Relaxed structures: In2GaAlO6

One point defect at a time was put into In2GaAlO6: O vacancy (next to 3 Al); Ga-on-In antisite; O interstitial. The perfect cell has 30 atoms. Its lattice was held, and the atoms relaxed.

A neutral Ga-on-In antisite in In2GaAlO6 (P-6m2), 30-atom cell, relaxed in PBEsol (Quantum ESPRESSO):
{"group": "P31m", "cell": {"a": 5.697, "c": 11.961}, "sites": [["Al", "3c", 0, 0.3298, 0.9973], ["Ga", "1a", 0, 0, 0.7539], ["Ga", "3c", 0, 0.669, 0.5029], ["In", "1a", 0, 0, 0.2464], ["In", "2b", "1/3", "2/3", 0.2458], ["In", "2b", "1/3", "2/3", 0.7542], ["O", "1a", 0, 0, 0.0034], ["O", "1a", 0, 0, 0.4945], ["O", "2b", "1/3", "2/3", 0.5069], ["O", "2b", "1/3", "2/3", 0.994], ["O", "3c", 0, 0.3125, 0.8393], ["O", "3c", 0, 0.3353, 0.1554], ["O", "3c", 0, 0.664, 0.3362], ["O", "3c", 0, 0.6877, 0.669]]}

A neutral O interstitial in In2GaAlO6 (P-6m2), 30-atom cell, relaxed in PBEsol (Quantum ESPRESSO):
31
Lattice="4.9337 -2.8485 0 0 -5.6969 0 0 0 -11.9607" pbc="T T T"
Al 0.283 -3.961 -11.952
O 3.738 -5.956 -11.362
O 0.32 -3.983 -10.066
O 3.37 -3.75 -10.097
O 1.644 -1.043 -10.097
In 3.384 -5.752 -9.142
In 1.755 -2.898 -8.946
In 0.098 -0.07 -8.946
O 3.387 -7.585 -7.965
O 0.04 -1.989 -7.965
O 1.79 -4.831 -7.939
Ga 3.358 -7.618 -5.994
Ga 1.72 -4.791 -6
O 1.714 -2.882 -6.017
Ga 0.053 -1.948 -5.994
O 0.064 -0.044 -6.017
O 3.353 -5.734 -5.934
O 3.34 -7.607 -4.03
O 1.674 -4.764 -4.021
O 0.035 -1.937 -4.03
In 0.034 -5.714 -2.988
In 1.677 -2.87 -2.988
In 3.317 -5.713 -2.948
O 3.346 -3.767 -1.928
O 1.647 -1.014 -1.928
O 0.021 -3.81 -1.837
O 2.653 -5.33 -0.175
O 4.924 -2.908 -0.059
O 1.691 -2.81 -0.059
Al 3.284 -3.626 -0.012
Al 1.493 -1.031 -0.012
